Relaxed structures: Rb4AlGa3Si2Ge2

A uniaxial stress strained Rb4AlGa3Si2Ge2 along [001]. Positive strain is tensile. Indices refer to the conventional cell of the ordered crystal (Imm2). On the hexagonal axes of the simpler crystal in which Al and Ga aren't told apart, [001] is of the type <10-10>. The atoms and the rest of the lattice relaxed, so that the only stress is the imposed one.

Rb4AlGa3Si2Ge2 (Imm2), +0.8% uniaxial strain along [001], relaxed in r2SCAN:
{"group": "Imm2", "cell": {"a": 4.221, "b": 23.14, "c": 7.378}, "sites": [["Al", "2b", 0, 0.5, 0.3328], ["Ga", "2a", 0, 0, 0.3335], ["Ga", "4d", 0, 0.2498, 0.6668], ["Ge", "4d", 0, 0.2502, 0.3337], ["Rb", "4d", 0, 0.1255, 0.002], ["Rb", "4d", 0, 0.3751, 0.9981], ["Si", "2a", 0, 0, 0.664], ["Si", "2b", 0, 0.5, 0.6683]]}

Rb4AlGa3Si2Ge2 (Imm2), +0.8% uniaxial strain along [001], relaxed in PBEsol:
{"group": "Imm2", "cell": {"a": 4.214, "b": 22.745, "c": 7.362}, "sites": [["Al", "2b", 0, 0.5, 0.6671], ["Ga", "2a", 0, 0, 0.6667], ["Ga", "4d", 0, 0.2498, 0.3331], ["Ge", "4d", 0, 0.2503, 0.6662], ["Rb", "4d", 0, 0.1253, 0.9983], ["Rb", "4d", 0, 0.3753, 0.0015], ["Si", "2a", 0, 0, 0.3364], ["Si", "2b", 0, 0.5, 0.3315]]}

Rb4AlGa3Si2Ge2 (Imm2), +1.6% uniaxial strain along [001], relaxed in r2SCAN:
{"group": "Imm2", "cell": {"a": 4.214, "b": 23.126, "c": 7.437}, "sites": [["Al", "2b", 0, 0.5, 0.3328], ["Ga", "2a", 0, 0, 0.3335], ["Ga", "4d", 0, 0.2498, 0.6668], ["Ge", "4d", 0, 0.2502, 0.3342], ["Rb", "4d", 0, 0.1256, 0.002], ["Rb", "4d", 0, 0.3752, 0.9982], ["Si", "2a", 0, 0, 0.6635], ["Si", "2b", 0, 0.5, 0.6678]]}

Rb4AlGa3Si2Ge2 (Imm2), +1.6% uniaxial strain along [001], relaxed in PBEsol:
{"group": "Imm2", "cell": {"a": 4.205, "b": 22.731, "c": 7.42}, "sites": [["Al", "2b", 0, 0.5, 0.3328], ["Ga", "2a", 0, 0, 0.3332], ["Ga", "4d", 0, 0.2498, 0.6669], ["Ge", "4d", 0, 0.2502, 0.3344], ["Rb", "4d", 0, 0.1253, 0.0017], ["Rb", "4d", 0, 0.3753, 0.9986], ["Si", "2a", 0, 0, 0.663], ["Si", "2b", 0, 0.5, 0.6679]]}

Rb4AlGa3Si2Ge2 (Imm2), +2.4% uniaxial strain along [001], relaxed in r2SCAN:
{"group": "Imm2", "cell": {"a": 4.207, "b": 23.112, "c": 7.495}, "sites": [["Al", "2b", 0, 0.5, 0.3327], ["Ga", "2a", 0, 0, 0.3333], ["Ga", "4d", 0, 0.2498, 0.6668], ["Ge", "4d", 0, 0.2502, 0.3346], ["Rb", "4d", 0, 0.1256, 0.002], ["Rb", "4d", 0, 0.3752, 0.9983], ["Si", "2a", 0, 0, 0.663], ["Si", "2b", 0, 0.5, 0.6673]]}

Rb4AlGa3Si2Ge2 (Imm2), +2.4% uniaxial strain along [001], relaxed in PBEsol:
{"group": "Imm2", "cell": {"a": 4.199, "b": 22.72, "c": 7.479}, "sites": [["Al", "2b", 0, 0.5, 0.3327], ["Ga", "2a", 0, 0, 0.3331], ["Ga", "4d", 0, 0.2498, 0.6668], ["Ge", "4d", 0, 0.2502, 0.335], ["Rb", "4d", 0, 0.1254, 0.0017], ["Rb", "4d", 0, 0.3754, 0.9987], ["Si", "2a", 0, 0, 0.6624], ["Si", "2b", 0, 0.5, 0.6673]]}

Rb4AlGa3Si2Ge2 (Imm2), +2.4% uniaxial strain along [001], other dimensions held, relaxed in r2SCAN:
{"group": "Imm2", "cell": {"a": 4.23, "b": 23.152, "c": 7.495}, "sites": [["Al", "2b", 0, 0.5, 0.3326], ["Ga", "2a", 0, 0, 0.3333], ["Ga", "4d", 0, 0.2498, 0.6669], ["Ge", "4d", 0, 0.2502, 0.3344], ["Rb", "4d", 0, 0.1256, 0.002], ["Rb", "4d", 0, 0.3752, 0.9983], ["Si", "2a", 0, 0, 0.6633], ["Si", "2b", 0, 0.5, 0.6675]]}

Rb4AlGa3Si2Ge2 (Imm2), +2.4% uniaxial strain along [001], other dimensions held, relaxed in PBEsol:
{"group": "Imm2", "cell": {"a": 4.222, "b": 22.759, "c": 7.479}, "sites": [["Al", "2b", 0, 0.5, 0.3326], ["Ga", "2a", 0, 0, 0.3332], ["Ga", "4d", 0, 0.2498, 0.6668], ["Ge", "4d", 0, 0.2502, 0.3348], ["Rb", "4d", 0, 0.1253, 0.0018], ["Rb", "4d", 0, 0.3754, 0.9986], ["Si", "2a", 0, 0, 0.6628], ["Si", "2b", 0, 0.5, 0.6676]]}
